Relaxed structures from a DFT study of Sb on S's site in ZnS (F-43m)

They can include metastable forms and reference structures, such as a clean host or a free molecule. Learned potentials proposed many of the starting structures, and made any amorphous part.

A periodic cell (S63SbZn64, atomic moments summing to 0.6 μB), relaxed in r2SCAN:
128
Lattice="-10.7802 0 10.7802 0 10.7802 10.7802 -10.7802 10.7802 0" pbc="T T T"
Zn -8.086 8.085 0.002
Zn -8.085 5.389 2.694
Zn -2.725 5.422 2.698
Zn -10.778 8.086 2.692
Zn -5.366 8.056 2.703
Zn -7.985 10.678 2.807
S -4.039 4.038 4.042
S -6.73 6.722 4.049
S -12.11 12.138 4.027
S -9.428 9.372 4.096
Zn -5.389 0.002 5.39
Zn -8.086 2.695 5.389
Zn -2.693 2.694 5.389
Zn -5.387 5.383 5.392
Zn -0.004 5.424 5.423
Zn -13.475 8.088 5.389
Zn -8.075 8.054 5.416
Zn -2.696 8.084 5.39
Zn -10.764 10.778 5.385
Zn -5.359 10.771 5.42
Zn -8.07 13.466 5.395
S -6.737 4.038 6.74
S -9.447 6.736 6.737
S -4.042 6.73 6.738
S -12.13 9.444 6.732
S -6.733 9.423 6.743
S -14.822 12.131 6.738
S -9.43 12.127 6.739
S -12.127 14.819 6.736
Zn -5.391 2.693 8.086
Zn -8.081 5.423 8.052
Zn -16.17 8.087 8.086
Zn -10.784 8.097 8.078
Zn -5.389 8.084 8.085
Zn -0.01 8.054 8.059
Zn -13.476 10.782 8.085
Zn -8.082 10.779 8.084
Zn -2.725 10.772 8.054
Zn -10.778 13.475 8.086
Zn -13.478 16.163 8.083
Zn -8.08 16.17 8.088
S -9.462 4.108 9.374
S -6.734 6.734 9.43
S -12.14 6.757 9.421
S -14.83 9.444 9.431
S -9.433 9.431 9.432
S -4.046 9.423 9.429
S -17.534 12.138 9.449
S -12.128 12.126 9.432
S -6.736 12.127 9.432
S -14.826 14.818 9.434
S -9.431 14.82 9.431
S -12.134 17.502 9.426
Zn -7.998 2.921 10.684
Zn -0.098 10.678 10.667
Zn -10.791 5.426 10.77
Zn -5.359 5.422 10.777
Zn -13.482 8.097 10.776
Zn -8.082 8.089 10.778
Zn -2.718 8.057 10.771
Zn -16.177 10.778 10.798
Zn -10.78 10.782 10.78
Zn -5.389 10.779 10.777
Zn -13.474 13.475 10.782
Zn -8.084 13.476 10.78
Zn -2.698 13.464 10.767
Zn -10.78 16.169 10.781
S -12.18 4.104 12.102
S -14.822 6.736 12.113
S -9.432 6.743 12.129
S -17.471 9.377 12.136
S -12.128 9.431 12.127
S -6.736 9.431 12.129
Sb -20.214 12.099 12.128
S -14.822 12.127 12.13
S -9.432 12.126 12.128
S -4.042 12.126 12.126
S -12.129 14.82 12.129
S -6.735 14.82 12.127
S -14.822 17.517 12.142
S -9.432 17.512 12.128
S -12.173 20.158 12.12
S -17.464 14.884 12.155
Zn -8.073 5.426 13.486
Zn -10.783 8.089 13.478
Zn -5.382 8.098 13.48
Zn -13.476 10.78 13.478
Zn -8.085 10.782 13.475
Zn -2.688 10.779 13.457
Zn -16.167 13.464 13.489
Zn -10.78 13.476 13.476
Zn -5.39 13.475 13.474
Zn -13.473 16.17 13.48
Zn -10.865 2.921 13.571
S -12.13 6.734 14.826
S -14.818 9.423 14.826
S -9.431 9.431 14.824
S -12.128 12.127 14.824
S -6.735 12.126 14.824
S -14.82 14.825 14.825
S -9.433 14.82 14.825
S -17.504 17.538 14.836
S -12.13 17.516 14.825
S -14.814 20.226 14.825
S -17.461 12.118 14.881
S -20.182 14.889 14.883
Zn -8.08 8.097 16.178
Zn -10.783 10.779 16.171
Zn -13.476 13.479 16.171
Zn -16.166 16.172 16.174
Zn -10.785 16.17 16.167
S -12.131 9.423 17.513
S -14.822 12.136 17.518
S -9.434 12.127 17.517
S -17.513 14.826 17.522
S -12.131 14.825 17.514
S -20.197 17.517 17.518
S -14.822 17.523 17.518
S -17.513 20.225 17.525
Zn -8.101 10.779 18.87
Zn -16.169 13.479 18.865
Zn -10.795 13.465 18.86
Zn -13.478 16.172 18.862
S -12.183 12.119 20.155
S -14.824 14.824 20.211
S -17.514 17.516 20.211
S -20.216 20.151 20.159
Zn -16.172 16.17 21.555

A periodic cell (S63SbZn64, charge +2, atomic moments summing to 1.8 μB), relaxed in r2SCAN:
128
Lattice="-10.7802 0 10.7802 0 10.7802 10.7802 -10.7802 10.7802 0" pbc="T T T"
Zn -2.733 5.434 2.714
Zn -5.352 8.053 2.714
Zn -0.245 2.939 2.938
Zn -7.838 10.533 2.941
S -4.05 4.045 4.039
S -6.739 6.736 4.041
S -9.453 9.403 4.071
S -12.163 12.111 4.078
Zn -2.735 2.728 5.429
Zn -5.389 5.397 5.391
Zn -0.02 5.434 5.426
Zn -13.479 8.085 5.393
Zn -8.066 8.053 5.428
Zn -2.698 8.087 5.392
Zn -10.778 10.786 5.436
Zn -5.354 10.768 5.426
Zn -8.088 13.474 5.434
S -6.741 4.045 6.73
S -9.452 6.739 6.735
S -4.043 6.739 6.737
S -12.131 9.429 6.739
S -6.737 9.435 6.742
S -14.823 12.112 6.737
S -12.125 14.825 6.744
S -9.432 12.128 6.751
Zn -5.352 2.728 8.045
Zn -8.066 5.434 8.047
Zn -0.021 8.053 8.046
Zn -2.733 10.768 8.047
Zn -13.478 5.395 8.082
Zn -2.697 5.397 8.083
Zn -16.167 8.084 8.081
Zn -10.783 8.096 8.094
Zn -5.388 8.087 8.082
Zn -13.466 10.78 8.094
Zn -8.082 10.78 8.099
Zn -10.781 13.48 8.1
Zn -5.398 13.48 8.092
Zn -8.082 16.163 8.093
S -9.451 4.074 9.4
S -12.131 6.739 9.429
S -6.74 6.746 9.434
S -14.821 9.429 9.429
S -9.435 9.435 9.433
S -4.048 9.436 9.432
S -17.482 12.111 9.397
S -12.126 12.128 9.434
S -6.738 12.13 9.433
S -14.816 14.825 9.436
S -9.431 14.823 9.434
S -12.126 17.516 9.434
Zn -7.841 2.939 10.536
Zn -0.247 10.534 10.534
Zn -10.777 5.437 10.782
Zn -5.353 5.434 10.759
Zn -13.466 8.096 10.778
Zn -8.085 8.105 10.779
Zn -2.734 8.053 10.758
Zn -16.123 10.786 10.782
Zn -10.777 10.787 10.783
Zn -5.405 10.781 10.777
Zn -13.46 13.48 10.779
Zn -8.088 13.475 10.782
Zn -2.74 13.474 10.782
Zn -10.783 16.159 10.777
Zn -5.399 16.163 10.776
Zn -8.088 18.821 10.783
S -12.161 4.075 12.109
S -14.825 6.739 12.108
S -9.433 6.752 12.127
S -17.488 9.403 12.106
S -12.127 9.435 12.126
S -6.738 9.435 12.129
Sb -20.215 12.14 12.126
S -14.809 12.128 12.128
S -9.433 12.129 12.127
S -4.056 12.129 12.127
S -12.126 14.823 12.13
S -6.739 14.823 12.125
S -17.485 14.855 12.146
S -14.821 17.519 12.147
S -9.432 17.505 12.128
S -12.158 20.182 12.149
Zn -8.089 5.438 13.472
Zn -10.782 8.105 13.476
Zn -5.4 8.097 13.477
Zn -13.461 10.781 13.478
Zn -8.089 10.786 13.472
Zn -2.742 10.786 13.472
Zn -16.126 13.474 13.472
Zn -10.778 13.475 13.472
Zn -5.406 13.48 13.475
Zn -13.467 16.163 13.479
Zn -8.083 16.159 13.477
Zn -10.777 18.821 13.472
S -12.127 6.746 14.821
S -14.819 9.435 14.823
S -9.431 9.435 14.822
S -12.128 12.13 14.822
S -6.739 12.128 14.821
S -14.822 14.826 14.827
S -9.435 14.823 14.821
S -17.514 17.52 14.826
S -12.132 17.517 14.827
S -14.825 20.21 14.826
S -17.49 12.148 14.85
S -20.195 14.855 14.855
Zn -8.084 8.097 16.16
Zn -10.783 10.782 16.155
Zn -5.4 10.781 16.16
Zn -13.468 13.48 16.163
Zn -8.085 13.48 16.154
Zn -16.168 16.176 16.173
Zn -10.784 16.163 16.161
S -12.128 9.436 17.512
S -14.823 12.147 17.517
S -9.433 12.129 17.504
S -17.514 14.826 17.518
S -12.132 14.826 17.517
S -20.194 17.519 17.52
S -14.823 17.518 17.517
S -17.514 20.21 17.516
Zn -8.088 10.786 18.818
Zn -10.778 13.475 18.821
S -12.157 12.148 20.184
S -14.823 14.826 20.209
S -17.514 17.517 20.209
S -20.192 20.182 20.183

A periodic cell (S26SbZn27, charge +3, net moment 2 μB), relaxed in HSE06:
54
Lattice="-8.0852 0 8.0852 0 8.0852 8.0852 -8.0852 8.0852 0" pbc="T T T"
Zn -2.927 5.629 2.917
Zn -5.222 7.927 2.963
Zn -8.344 11.037 3.431
S -4.029 3.994 4.011
S -6.815 6.754 4.024
S -9.508 9.312 4.189
Zn -5.371 5.433 5.296
Zn -10.76 5.376 5.416
Zn -8.073 8.039 5.531
Zn -10.816 10.782 5.46
Zn -5.338 10.764 5.533
Zn -8.074 13.502 5.461
S -6.733 4.074 6.593
S -4.038 6.731 6.681
S -9.438 12.128 6.744
S -9.435 6.67 6.822
S -12.138 9.378 6.762
S -6.726 9.415 6.787
Zn -5.102 3.016 7.779
Zn -0.316 7.782 7.78
Zn -7.96 5.406 8.049
Zn -2.707 10.652 8.048
Zn -2.713 5.411 8.054
Zn -10.726 8.107 8.117
Zn -5.368 8.061 8.08
Zn -8.089 10.781 8.088
Zn -5.406 13.415 8.114
Sb -15.325 9.931 9.13
S -8.961 3.563 9.327
S -6.709 6.719 9.438
S -12.18 6.781 9.417
S -9.42 9.44 9.441
S -4.031 9.4 9.435
S -6.751 12.11 9.437
S -12.113 12.16 9.455
S -9.47 14.804 9.458
Zn -8.059 8.098 10.729
Zn -5.402 10.757 10.727
Zn -5.364 5.445 10.791
Zn -2.752 8.064 10.79
Zn -10.743 10.794 10.755
Zn -8.098 13.435 10.753
S -9.375 6.714 12.104
S -6.714 9.408 12.083
S -12.135 9.504 12.125
S -9.448 12.138 12.114
S -12.108 14.799 12.174
S -14.699 12.188 12.273
Zn -8.07 10.769 13.343
Zn -10.807 8.065 13.39
Zn -5.397 8.093 13.429
S -9.45 9.424 14.689
S -14.766 14.824 14.848
S -12.056 12.123 14.907

A periodic cell (S26SbZn27, charge +2, net moment 3 μB), relaxed in HSE06:
54
Lattice="-8.0852 0 8.0852 0 8.0852 8.0852 -8.0852 8.0852 0" pbc="T T T"
Zn -2.695 5.398 2.712
Zn -0.262 2.962 2.957
Zn -5.114 7.817 2.965
S -4.045 4.041 4.04
S -6.77 6.718 4.058
S -9.453 9.397 4.066
Zn -2.692 2.729 5.388
Zn -10.777 5.398 5.39
Zn -5.371 5.4 5.388
Zn -0.018 5.398 5.389
Zn -8.076 8.094 5.437
Zn -2.693 8.081 5.388
Zn -5.398 10.774 5.436
S -6.766 4.06 6.711
S -9.429 6.731 6.737
S -4.042 6.742 6.737
S -12.101 9.4 6.712
S -9.427 12.127 6.743
S -6.738 9.427 6.751
Zn -5.122 2.962 7.822
Zn -0.268 7.819 7.814
Zn -8.072 5.437 8.091
Zn -2.693 5.401 8.064
Zn -10.73 8.095 8.088
Zn -5.392 8.093 8.09
Zn -8.079 10.782 8.087
Zn -2.739 10.774 8.093
Zn -5.393 13.427 8.089
S -9.454 4.064 9.398
S -12.107 6.715 9.394
S -6.736 6.748 9.433
Sb -14.822 9.448 9.431
S -9.417 9.428 9.427
S -4.052 9.429 9.437
S -6.735 12.116 9.431
S -12.097 12.147 9.467
S -9.445 14.799 9.47
Zn -5.397 5.439 10.771
Zn -8.079 8.095 10.776
Zn -2.741 8.094 10.773
Zn -10.729 10.772 10.771
Zn -5.392 10.783 10.775
Zn -8.076 13.428 10.775
S -9.429 6.74 12.125
S -6.729 9.429 12.116
S -12.106 9.468 12.147
S -9.437 12.127 12.135
S -12.123 14.815 12.129
S -14.787 12.148 12.152
Zn -5.393 8.094 13.427
Zn -8.074 10.774 13.427
S -9.45 9.468 14.802
S -12.117 12.127 14.815
S -14.785 14.799 14.806

A periodic cell (S26SbZn27, charge +1, net moment 2 μB), relaxed in HSE06:
54
Lattice="-8.0852 0 8.0852 0 8.0852 8.0852 -8.0852 8.0852 0" pbc="T T T"
Zn -5.394 5.385 0.016
Zn -8.067 5.385 2.687
Zn -2.706 5.396 2.704
Zn -0.216 2.917 2.898
Zn -5.197 7.998 2.895
S -4.036 4.026 4.044
S -6.735 6.716 4.06
S -9.442 9.391 4.059
Zn -2.691 2.702 5.391
Zn -10.778 5.393 5.389
Zn -5.375 5.395 5.375
Zn -2.694 8.036 5.388
Zn -8.059 8.073 5.418
Zn -5.375 10.772 5.427
Zn -8.088 13.478 5.404
S -6.77 4.067 6.7
S -9.434 6.736 6.736
S -4.042 6.711 6.747
S -12.109 9.391 6.724
S -6.732 9.427 6.747
S -9.427 12.112 6.739
Zn -5.191 2.916 7.86
Zn -0.206 7.999 7.866
Zn -8.081 5.426 8.085
Zn -10.752 8.075 8.11
Zn -5.384 8.084 8.081
Zn -8.076 10.778 8.092
Zn -2.732 10.778 8.074
Zn -10.762 13.478 8.079
S -9.462 4.063 9.399
S -12.113 6.721 9.435
S -6.734 6.74 9.431
Sb -14.808 9.359 9.442
S -9.421 9.427 9.436
S -4.047 9.427 9.43
S -6.733 12.12 9.434
S -9.431 14.815 9.436
S -12.104 12.136 9.459
Zn -5.392 5.422 10.775
Zn -8.085 8.084 10.781
Zn -2.72 8.079 10.76
Zn -10.743 10.773 10.79
Zn -5.391 10.779 10.776
S -9.421 6.712 12.125
S -6.737 9.427 12.119
S -9.428 12.148 12.118
S -12.123 14.817 12.127
S -12.048 9.463 12.204
S -14.79 12.137 12.153
Zn -5.406 8.079 13.444
Zn -8.093 10.78 13.432
S -9.509 9.473 14.741
S -12.132 12.148 14.826
S -14.813 14.811 14.815

A periodic cell (S26SbZn27, charge -1), relaxed in HSE06:
54
Lattice="-8.0852 0 8.0852 0 8.0852 8.0852 -8.0852 8.0852 0" pbc="T T T"
Zn -5.385 2.703 2.698
Zn -8.084 5.402 2.694
Zn -10.769 8.087 2.695
Zn -0.079 2.775 2.775
Zn -5.323 8.019 2.758
S -4.039 4.048 4.042
S -6.742 6.699 4.077
S -9.474 9.422 4.087
Zn -8.078 2.694 5.403
Zn -2.692 2.709 5.387
Zn -10.779 5.39 5.389
Zn -5.389 5.401 5.386
Zn -13.472 8.088 5.4
Zn -8.083 8.087 5.381
S -6.736 4.083 6.695
S -9.425 6.73 6.738
S -4.035 6.737 6.732
S -12.077 9.425 6.693
S -6.736 9.43 6.741
S -9.431 12.131 6.737
Zn -5.308 2.775 8.003
Zn -0.064 8.019 8.018
Zn -10.765 2.695 8.087
Zn -13.472 5.404 8.081
Zn -8.079 5.381 8.088
Zn -2.69 5.401 8.083
Zn -10.786 8.084 8.082
Zn -5.384 8.085 8.079
Zn -8.086 10.789 8.081
S -9.472 4.082 9.431
S -12.089 6.699 9.426
S -6.733 6.739 9.435
Sb -14.824 9.441 9.43
S -9.428 9.43 9.429
S -4.044 9.428 9.435
S -6.733 12.124 9.432
S -12.081 12.166 9.433
S -9.465 14.786 9.438
Zn -10.779 5.4 10.779
Zn -8.089 8.086 10.782
Zn -10.789 10.783 10.779
Zn -13.474 13.465 10.777
S -9.434 6.737 12.133
S -6.732 9.426 12.124
S -9.425 12.12 12.13
S -12.128 14.819 12.126
S -12.093 9.434 12.158
S -14.818 12.167 12.169
Zn -8.084 5.398 13.476
Zn -10.779 8.101 13.473
Zn -13.475 10.782 13.461
S -9.462 9.431 14.789
S -12.126 12.118 14.825
S -14.816 14.784 14.786

A periodic cell (S26SbZn27, net moment 1 μB), relaxed in HSE06:
54
Lattice="-8.0852 0 8.0852 0 8.0852 8.0852 -8.0852 8.0852 0" pbc="T T T"
Zn -2.698 5.388 2.701
Zn -5.282 7.968 2.812
S -4.032 4.02 4.044
S -9.409 9.437 4.022
S -6.745 6.684 4.078
Zn -10.777 5.393 5.388
Zn -5.375 5.386 5.381
Zn -0.008 5.386 5.394
Zn -8.066 8.087 5.385
Zn -2.693 8.069 5.387
Zn -10.78 10.763 5.388
Zn -5.369 10.765 5.397
S -6.776 4.092 6.689
S -4.037 6.718 6.736
S -9.444 6.762 6.727
S -6.732 9.427 6.738
S -9.434 12.104 6.729
S -12.146 9.441 6.759
Zn -5.307 2.926 7.997
Zn -0.108 7.969 7.97
Zn -8.092 5.431 8.074
Zn -2.686 5.385 8.071
Zn -10.785 8.091 8.102
Zn -5.38 8.084 8.076
Zn -8.079 10.78 8.086
Zn -2.697 10.764 8.066
Zn -5.388 13.467 8.083
S -9.471 4.083 9.391
S -12.094 6.689 9.425
S -6.733 6.744 9.431
Sb -14.818 9.378 9.431
S -9.427 9.429 9.434
S -4.039 9.427 9.429
S -6.734 12.118 9.433
S -9.465 14.772 9.439
S -12.081 12.173 9.472
Zn -5.376 5.433 10.789
Zn -8.089 8.084 10.784
Zn -2.688 8.088 10.76
Zn -10.773 10.767 10.794
Zn -5.39 10.778 10.775
Zn -8.085 13.467 10.778
Zn -8.173 2.925 10.876
S -9.429 6.718 12.127
S -6.738 9.428 12.124
S -9.433 12.122 12.132
S -12.112 14.849 12.142
S -12.086 9.422 12.166
S -14.775 12.171 12.172
Zn -5.405 8.092 13.479
Zn -8.098 10.766 13.469
S -9.469 9.42 14.781
S -12.118 12.124 14.82
S -14.81 14.772 14.785

A periodic cell (S26SbZn27, charge +3), relaxed in HSE06:
54
Lattice="-8.0852 0 8.0852 0 8.0852 8.0852 -8.0852 8.0852 0" pbc="T T T"
Zn -2.708 5.387 2.722
Zn -0.316 3.063 2.991
Zn -5.117 7.959 2.982
S -4.039 4.009 4.042
S -9.396 9.384 4.017
S -6.73 6.727 4.054
Zn -2.688 2.71 5.394
Zn -10.779 5.402 5.388
Zn -5.357 5.384 5.379
Zn -0.022 5.386 5.405
Zn -2.698 8.016 5.386
Zn -8.043 8.076 5.45
Zn -5.369 10.761 5.461
S -6.796 4.049 6.71
S -9.437 6.745 6.733
S -9.417 12.097 6.749
S -4.042 6.708 6.755
S -12.151 9.383 6.768
S -6.727 9.424 6.753
Zn -5.095 3.061 7.764
Zn -0.312 7.959 7.754
Zn -8.078 5.454 8.088
Zn -10.72 8.078 8.124
Zn -5.391 8.085 8.091
Zn -8.062 10.761 8.106
Zn -2.772 10.772 8.069
Zn -5.398 13.445 8.113
Zn -10.754 13.473 8.062
S -9.456 4.047 9.37
S -12.125 6.737 9.439
S -6.733 6.738 9.431
Sb -14.827 9.193 9.423
S -9.415 9.423 9.443
S -4.052 9.425 9.428
S -6.733 12.12 9.434
S -9.4 14.84 9.438
S -12.112 12.117 9.485
Zn -2.749 8.087 10.749
Zn -5.398 5.449 10.773
Zn -8.074 8.082 10.774
Zn -10.707 10.761 10.797
Zn -5.401 10.767 10.765
Zn -8.051 13.445 10.772
S -9.418 6.711 12.121
S -6.739 9.426 12.113
S -14.766 12.116 12.144
S -9.427 12.166 12.113
S -12.122 14.828 12.126
S -12.041 9.476 12.211
Zn -5.418 8.083 13.413
Zn -8.096 10.775 13.395
S -9.528 9.498 14.722
S -12.138 12.167 14.826
S -14.814 14.829 14.838

A periodic cell (S26SbZn27, charge +2, net moment 1 μB), relaxed in HSE06:
54
Lattice="-8.0852 0 8.0852 0 8.0852 8.0852 -8.0852 8.0852 0" pbc="T T T"
Zn -8.052 5.371 2.686
Zn -2.7 5.382 2.719
Zn -5.169 7.966 2.925
Zn -0.256 3.06 2.952
S -4.029 3.996 4.046
S -9.375 9.39 3.996
S -6.72 6.706 4.068
Zn -10.774 5.397 5.393
Zn -5.358 5.377 5.379
Zn -2.685 8.034 5.389
Zn -8.032 8.071 5.431
Zn -10.769 10.77 5.394
Zn -5.361 10.761 5.445
Zn -8.095 13.461 5.406
S -6.794 4.061 6.703
S -4.034 6.706 6.742
S -9.438 6.759 6.73
S -9.423 12.085 6.745
S -12.167 9.395 6.789
S -6.715 9.419 6.75
Zn -5.134 3.061 7.821
Zn -0.223 7.968 7.844
Zn -8.08 5.454 8.082
Zn -10.739 8.071 8.133
Zn -5.377 8.074 8.087
Zn -8.06 10.761 8.1
Zn -2.739 10.764 8.065
Zn -10.756 13.468 8.068
Zn -5.395 13.459 8.104
S -9.456 4.062 9.373
S -12.108 6.71 9.445
S -6.731 6.739 9.437
Sb -14.806 9.306 9.434
S -9.415 9.422 9.441
S -4.043 9.427 9.426
S -6.727 12.116 9.431
S -9.423 14.801 9.431
S -12.089 12.135 9.493
Zn -2.724 8.076 10.735
Zn -5.378 5.452 10.781
Zn -8.08 8.079 10.784
Zn -10.721 10.755 10.806
Zn -5.397 10.765 10.769
S -9.415 6.704 12.129
S -6.735 9.42 12.123
S -9.425 12.158 12.118
S -12.105 14.842 12.135
S -12.055 9.454 12.201
S -14.753 12.139 12.154
Zn -5.42 8.073 13.438
Zn -8.099 10.769 13.415
S -9.491 9.466 14.749
S -12.127 12.153 14.832
S -14.819 14.799 14.813

A periodic cell (S26SbZn27, charge +3, net moment 2 μB), relaxed in DD-RSH-CAM:
54
Lattice="-8.0852 0 8.0852 0 8.0852 8.0852 -8.0852 8.0852 0" pbc="T T T"
Zn -2.902 5.605 2.891
Zn -5.239 7.943 2.932
Zn -8.371 11.066 3.474
S -4.023 3.984 4.006
S -6.815 6.758 4.017
S -9.507 9.304 4.193
Zn -5.372 5.432 5.285
Zn -10.761 5.374 5.414
Zn -8.072 8.028 5.532
Zn -10.824 10.761 5.465
Zn -5.326 10.76 5.535
Zn -8.052 13.51 5.467
S -6.737 4.073 6.597
S -4.035 6.73 6.678
S -9.434 12.126 6.732
S -9.44 6.665 6.828
S -12.146 9.372 6.772
S -6.728 9.418 6.779
Zn -5.08 3.031 7.768
Zn -0.332 7.758 7.768
Zn -7.96 5.412 8.051
Zn -2.71 5.405 8.058
Zn -10.727 8.102 8.117
Zn -5.366 8.059 8.073
Zn -2.714 10.651 8.05
Zn -8.089 10.779 8.086
Zn -5.402 13.416 8.118
Sb -15.344 9.945 9.127
S -8.998 3.6 9.359
S -6.705 6.721 9.437
S -12.172 6.777 9.415
S -9.423 9.44 9.44
S -4.031 9.397 9.435
S -6.751 12.112 9.434
S -12.112 12.163 9.459
S -9.473 14.803 9.461
Zn -8.057 8.098 10.729
Zn -5.404 10.754 10.726
Zn -5.366 5.441 10.793
Zn -2.75 8.063 10.792
Zn -10.744 10.794 10.756
Zn -8.097 13.437 10.753
S -9.365 6.71 12.1
S -6.712 9.406 12.086
S -12.138 9.503 12.115
S -9.447 12.141 12.114
S -12.108 14.8 12.173
S -14.687 12.188 12.28
Zn -8.069 10.767 13.342
Zn -10.807 8.067 13.38
Zn -5.394 8.09 13.43
S -9.448 9.427 14.693
S -12.051 12.13 14.913
S -14.757 14.833 14.858

A periodic cell (S26SbZn27, charge +2, net moment 3 μB), relaxed in DD-RSH-CAM:
54
Lattice="-8.0852 0 8.0852 0 8.0852 8.0852 -8.0852 8.0852 0" pbc="T T T"
Zn -5.39 2.698 2.692
Zn -2.695 5.397 2.706
Zn -0.276 2.976 2.972
Zn -5.101 7.803 2.978
S -4.043 4.044 4.041
S -6.779 6.72 4.057
S -9.452 9.388 4.065
Zn -2.692 2.724 5.388
Zn -10.777 5.396 5.39
Zn -5.378 5.399 5.388
Zn -0.011 5.398 5.389
Zn -8.076 8.093 5.441
Zn -5.397 10.773 5.44
S -6.775 4.06 6.712
S -9.431 6.73 6.735
S -4.04 6.741 6.735
S -12.101 9.391 6.713
S -9.428 12.13 6.741
S -6.738 9.428 6.753
Zn -5.108 2.976 7.807
Zn -0.282 7.805 7.801
Zn -8.073 5.441 8.091
Zn -2.693 5.4 8.071
Zn -10.726 8.094 8.088
Zn -5.391 8.09 8.088
Zn -8.081 10.782 8.086
Zn -2.743 10.774 8.092
Zn -5.393 13.423 8.088
S -9.453 4.064 9.389
S -12.108 6.717 9.386
S -6.736 6.751 9.433
Sb -14.822 9.446 9.431
S -9.414 9.428 9.428
S -4.055 9.429 9.436
S -6.735 12.114 9.431
S -12.098 12.147 9.476
S -9.445 14.801 9.479
Zn -5.396 5.443 10.771
Zn -8.08 8.092 10.778
Zn -2.745 8.093 10.774
Zn -10.726 10.772 10.772
Zn -8.076 13.423 10.776
S -9.431 6.739 12.127
S -6.729 9.43 12.113
S -12.107 9.477 12.146
S -9.438 12.13 12.136
S -12.122 14.814 12.13
S -14.778 12.148 12.151
Zn -5.393 8.092 13.423
Zn -8.075 10.774 13.423
Zn -10.778 8.088 13.473
S -9.449 9.477 14.803
S -12.116 12.129 14.813
S -14.776 14.801 14.806

A periodic cell (S26SbZn27, charge +1, net moment 2 μB), relaxed in DD-RSH-CAM:
54
Lattice="-8.0852 0 8.0852 0 8.0852 8.0852 -8.0852 8.0852 0" pbc="T T T"
Zn -5.401 5.396 0.023
Zn -8.059 5.396 2.681
Zn -2.698 5.383 2.701
Zn -0.229 2.925 2.909
Zn -5.197 8.002 2.896
S -4.035 4.023 4.046
S -6.725 6.716 4.066
S -9.443 9.389 4.059
Zn -10.778 5.393 5.389
Zn -5.379 5.382 5.384
Zn -2.691 8.037 5.39
Zn -8.056 8.073 5.416
Zn -10.774 10.779 5.392
Zn -5.374 10.773 5.427
Zn -8.082 13.466 5.398
S -6.778 4.059 6.705
S -9.435 6.74 6.735
S -4.04 6.712 6.747
S -12.109 9.39 6.723
S -6.73 9.427 6.744
S -9.427 12.111 6.74
Zn -5.181 2.923 7.848
Zn -0.207 8.005 7.866
Zn -8.081 5.425 8.085
Zn -10.755 8.074 8.112
Zn -5.384 8.083 8.082
Zn -8.075 10.774 8.092
Zn -2.735 10.781 8.072
Zn -10.768 13.467 8.085
S -9.457 4.057 9.391
S -12.106 6.72 9.446
S -6.735 6.741 9.432
Sb -14.811 9.381 9.44
S -9.424 9.427 9.437
S -4.045 9.428 9.429
S -6.733 12.12 9.434
S -9.434 14.815 9.426
S -12.109 12.128 9.464
Zn -5.393 5.42 10.774
Zn -8.085 8.084 10.782
Zn -2.717 8.078 10.757
Zn -10.743 10.772 10.792
Zn -5.391 10.777 10.775
S -9.42 6.711 12.125
S -6.737 9.428 12.121
S -14.785 12.13 12.146
S -9.422 12.159 12.108
S -12.123 14.82 12.126
S -12.051 9.463 12.203
Zn -5.408 8.077 13.446
Zn -8.096 10.781 13.428
S -9.505 9.478 14.746
S -12.141 12.159 14.833
S -14.823 14.811 14.812

A periodic cell (S26SbZn27, charge -1), relaxed in DD-RSH-CAM:
54
Lattice="-8.0852 0 8.0852 0 8.0852 8.0852 -8.0852 8.0852 0" pbc="T T T"
Zn -5.386 2.702 2.697
Zn -8.084 5.4 2.694
Zn -10.77 8.087 2.695
Zn -0.088 2.783 2.784
Zn -5.315 8.01 2.766
S -4.04 4.047 4.041
S -6.745 6.697 4.079
S -9.477 9.421 4.091
Zn -8.078 2.693 5.402
Zn -2.692 2.712 5.387
Zn -10.779 5.389 5.389
Zn -5.385 5.4 5.386
Zn -13.472 8.088 5.399
Zn -8.082 8.087 5.382
S -6.738 4.086 6.692
S -9.425 6.73 6.739
S -4.036 6.739 6.733
S -12.073 9.423 6.689
S -6.736 9.431 6.742
S -9.43 12.131 6.738
Zn -5.298 2.783 7.994
Zn -0.072 8.01 8.01
Zn -10.765 2.694 8.088
Zn -13.472 5.402 8.082
Zn -8.078 5.38 8.089
Zn -2.69 5.4 8.079
Zn -10.785 8.084 8.082
Zn -5.384 8.086 8.08
Zn -8.085 10.788 8.082
S -9.475 4.086 9.429
S -12.086 6.696 9.424
S -6.733 6.741 9.434
Sb -14.824 9.442 9.429
S -9.427 9.431 9.429
S -4.045 9.428 9.435
S -6.733 12.123 9.432
S -12.078 12.17 9.435
S -9.468 14.783 9.441
Zn -10.779 5.4 10.783
Zn -8.088 8.086 10.782
Zn -10.788 10.782 10.778
Zn -13.475 13.465 10.777
S -9.433 6.739 12.132
S -6.732 9.427 12.123
S -9.425 12.12 12.13
S -12.128 14.82 12.125
S -12.09 9.436 12.161
S -14.816 12.171 12.173
Zn -8.088 5.398 13.476
Zn -10.779 8.096 13.473
Zn -13.476 10.781 13.462
S -9.465 9.434 14.786
S -12.126 12.118 14.825
S -14.814 14.782 14.783
